Relaxed structures: Au4Al3

Films of Au4Al3 with (110) faces were cut to different thicknesses. Each has the bulk's composition, and bare surfaces. The in-plane lattice was held at the bulk's, and all atoms relaxed.

Au4Al3 (I4/mmm), relaxed in r2SCAN+SOC:
{"group": "I4/mmm", "cell": {"a": 3.466, "c": 19.038}, "sites": [["Al", "2a", 0, 0, 0], ["Al", "4e", 0, 0, 0.2925], ["Au", "4e", 0, 0, 0.1567], ["Au", "4e", 0, 0, 0.4291]]}

The (110) surface of Au4Al3 (I4/mmm), 4.9 Å film, relaxed in r2SCAN:
14
Lattice="9.8698 -0.0063 0 -1.2174 4.7548 0 0 0 15.4403" pbc="T T F"
Au 1.324 0.339 6.407
Au 6.345 1.624 6.38
Au 2.308 3.124 6.38
Au 7.328 4.41 6.407
Al 3.819 0.978 6.501
Al 4.834 3.771 6.501
Al -0.609 2.377 6.651
Al 0 0 8.789
Al 5.443 1.393 8.94
Al 3.21 3.355 8.94
Au 7.937 2.032 9.033
Au 0.715 2.716 9.033
Au 2.916 0.747 9.06
Au 5.736 4.002 9.06

The (110) surface of Au4Al3 (I4/mmm), 4.9 Å film, relaxed in PBEsol:
14
Lattice="9.839 0.0002 0 -1.2105 4.7279 0 0 0 15.4403" pbc="T T F"
Au 1.318 0.337 6.433
Au 6.345 1.624 6.403
Au 2.284 3.104 6.403
Au 7.311 4.391 6.433
Al 3.811 0.976 6.498
Al 4.817 3.752 6.498
Al -0.605 2.364 6.635
Al 0 0 8.805
Al 5.422 1.388 8.943
Al 3.206 3.34 8.943
Au 2.889 0.74 9.037
Au 7.916 2.027 9.007
Au 0.712 2.701 9.007
Au 5.74 3.988 9.037

The (110) surface of Au4Al3 (I4/mmm), 7.3 Å film, relaxed in r2SCAN:
21
Lattice="9.8698 -0.0063 0 -1.2174 4.7548 0 0 0 17.8806" pbc="T T F"
Al 3.826 0.98 6.373
Au 6.329 1.62 6.373
Au 2.324 3.128 6.373
Al 4.827 3.769 6.373
Au 1.316 0.337 6.47
Au 7.336 4.412 6.47
Al -0.609 2.377 6.579
Al 0 0 8.94
Au 2.956 0.757 8.94
Al 5.437 1.392 8.94
Au 7.94 2.033 8.94
Au 0.712 2.716 8.94
Al 3.216 3.357 8.94
Au 5.696 3.992 8.94
Al -0.609 2.377 11.302
Au 1.316 0.337 11.41
Au 7.336 4.412 11.41
Al 3.826 0.98 11.507
Au 6.329 1.62 11.508
Au 2.324 3.128 11.508
Al 4.827 3.769 11.507

The (110) surface of Au4Al3 (I4/mmm), 7.3 Å film, relaxed in PBEsol:
21
Lattice="9.839 0.0002 0 -1.2105 4.7279 0 0 0 17.8806" pbc="T T F"
Al 3.818 0.977 6.393
Au 6.333 1.621 6.402
Au 2.296 3.107 6.402
Al 4.811 3.751 6.393
Au 1.312 0.336 6.505
Au 7.317 4.392 6.505
Al -0.605 2.364 6.586
Al 0 0 8.94
Au 2.929 0.75 8.94
Al 5.414 1.386 8.94
Au 7.915 2.027 8.94
Au 0.713 2.702 8.94
Al 3.214 3.342 8.94
Au 5.699 3.978 8.94
Al -0.605 2.364 11.295
Au 1.312 0.336 11.376
Au 7.317 4.392 11.376
Al 3.818 0.977 11.487
Au 6.333 1.621 11.478
Au 2.296 3.107 11.478
Al 4.811 3.751 11.487

The (110) surface of Au4Al3 (I4/mmm), 9.8 Å film, relaxed in r2SCAN:
28
Lattice="9.8698 -0.0063 0 -1.2174 4.7548 0 0 0 20.3209" pbc="T T F"
Au 6.356 1.627 6.335
Au 2.297 3.121 6.335
Au 1.316 0.337 6.428
Al 3.81 0.976 6.369
Al 4.842 3.773 6.369
Au 7.336 4.412 6.428
Al -0.609 2.377 6.622
Al 0 0 8.811
Al 5.442 1.393 8.801
Al 3.21 3.355 8.801
Au 2.969 0.76 8.944
Au 5.683 3.988 8.944
Au 7.95 2.035 9.028
Au 0.703 2.713 9.028
Au 1.311 0.336 11.292
Au 7.341 4.413 11.292
Au 6.292 1.611 11.377
Au 2.361 3.138 11.377
Al 3.819 0.978 11.519
Al -0.609 2.377 11.51
Al 4.833 3.771 11.519
Al 0 0 13.699
Au 7.945 2.034 13.893
Au 0.707 2.714 13.893
Au 2.905 0.744 13.986
Al 5.451 1.396 13.952
Al 3.202 3.353 13.952
Au 5.747 4.005 13.986

The (110) surface of Au4Al3 (I4/mmm), 9.8 Å film, relaxed in PBEsol:
28
Lattice="9.839 0.0002 0 -1.2105 4.7279 0 0 0 20.3209" pbc="T T F"
Al 3.805 0.974 6.391
Au 6.357 1.628 6.387
Au 2.272 3.101 6.387
Al 4.824 3.754 6.391
Au 1.311 0.336 6.485
Au 7.318 4.392 6.485
Al -0.605 2.364 6.629
Al 5.416 1.387 8.839
Al 3.213 3.342 8.839
Al 0 0 8.861
Au 2.934 0.751 8.946
Au 5.695 3.977 8.946
Au 7.923 2.028 9.023
Au 0.706 2.7 9.023
Au 1.311 0.336 11.298
Au 7.318 4.392 11.298
Au 6.3 1.613 11.375
Au 2.328 3.115 11.375
Al 3.818 0.978 11.482
Al -0.605 2.364 11.46
Al 4.81 3.75 11.482
Al 0 0 13.692
Au 7.923 2.029 13.836
Au 0.706 2.7 13.836
Au 2.877 0.737 13.934
Al 5.429 1.39 13.93
Al 3.2 3.338 13.93
Au 5.752 3.992 13.934

The (110) surface of Au4Al3 (I4/mmm), 12.2 Å film, relaxed in r2SCAN:
35
Lattice="9.8698 -0.0063 0 -1.2174 4.7548 0 0 0 22.7612" pbc="T T F"
Al 3.814 0.976 6.356
Au 6.347 1.625 6.352
Au 2.306 3.124 6.352
Al 4.839 3.772 6.356
Au 1.313 0.336 6.459
Au 7.34 4.412 6.459
Al -0.609 2.377 6.587
Al 5.435 1.391 8.826
Al 3.218 3.357 8.826
Al 0 0 8.896
Au 2.937 0.752 8.919
Au 5.715 3.997 8.919
Au 7.944 2.034 8.986
Au 0.708 2.715 8.986
Au 1.314 0.336 11.381
Al 3.843 0.984 11.381
Au 6.303 1.614 11.381
Al -0.609 2.377 11.381
Au 2.349 3.135 11.381
Al 4.809 3.765 11.381
Au 7.338 4.412 11.381
Au 2.937 0.752 13.842
Au 7.944 2.034 13.775
Au 0.708 2.715 13.775
Au 5.715 3.997 13.842
Al 0 0 13.865
Al 5.435 1.391 13.935
Al 3.218 3.357 13.935
Al -0.609 2.377 16.174
Au 1.313 0.336 16.302
Au 7.34 4.412 16.302
Al 3.814 0.976 16.405
Au 6.347 1.625 16.41
Au 2.306 3.124 16.41
Al 4.839 3.772 16.405

The (110) surface of Au4Al3 (I4/mmm), 12.2 Å film, relaxed in PBEsol:
35
Lattice="9.839 0.0002 0 -1.2105 4.7279 0 0 0 22.7612" pbc="T T F"
Al 3.806 0.975 6.388
Au 6.352 1.626 6.399
Au 2.276 3.102 6.399
Al 4.822 3.754 6.388
Au 1.308 0.335 6.508
Au 7.321 4.393 6.508
Al -0.605 2.364 6.606
Al 5.411 1.385 8.849
Al 3.218 3.343 8.849
Al 0 0 8.923
Au 2.907 0.744 8.938
Au 5.722 3.984 8.938
Au 7.92 2.028 8.999
Au 0.709 2.7 8.999
Au 1.312 0.336 11.381
Al 3.839 0.983 11.381
Au 6.309 1.615 11.381
Al -0.605 2.364 11.381
Au 2.319 3.113 11.381
Al 4.79 3.745 11.381
Au 7.316 4.392 11.381
Al 0 0 13.838
Au 2.907 0.744 13.823
Au 7.92 2.028 13.762
Au 0.709 2.7 13.762
Au 5.722 3.984 13.823
Al 5.411 1.385 13.912
Al 3.218 3.343 13.912
Al -0.605 2.364 16.155
Au 1.308 0.335 16.253
Au 7.321 4.393 16.253
Al 3.806 0.975 16.373
Au 6.352 1.626 16.362
Au 2.276 3.102 16.362
Al 4.822 3.754 16.373

The (110) surface of Au4Al3 (I4/mmm), 12.2 Å film, relaxed in r2SCAN+SOC:
35
Lattice="9.8296 -0.0134 0 -1.2158 4.7488 0 0 0 22.7612" pbc="T T F"
Al 3.799 0.973 6.362
Au 6.324 1.619 6.368
Au 2.289 3.116 6.368
Al 4.814 3.763 6.362
Au 1.308 0.335 6.472
Au 7.306 4.401 6.472
Al -0.608 2.374 6.593
Al 5.409 1.385 8.834
Al 3.204 3.35 8.834
Al 0 0 8.901
Au 2.921 0.748 8.925
Au 5.693 3.988 8.925
Au 7.911 2.025 8.993
Au 0.703 2.71 8.993
Au 1.309 0.335 11.381
Al 3.828 0.98 11.381
Au 6.283 1.609 11.381
Al -0.608 2.374 11.381
Au 2.331 3.127 11.381
Al 4.786 3.755 11.381
Au 7.305 4.4 11.381
Au 2.921 0.748 13.837
Au 7.911 2.025 13.768
Au 0.703 2.71 13.768
Au 5.693 3.988 13.837
Al 0 0 13.861
Al 5.409 1.385 13.928
Al 3.204 3.35 13.928
Al -0.608 2.374 16.168
Au 1.308 0.335 16.29
Au 7.306 4.401 16.29
Al 3.799 0.973 16.399
Au 6.324 1.619 16.394
Au 2.289 3.116 16.394
Al 4.814 3.763 16.399
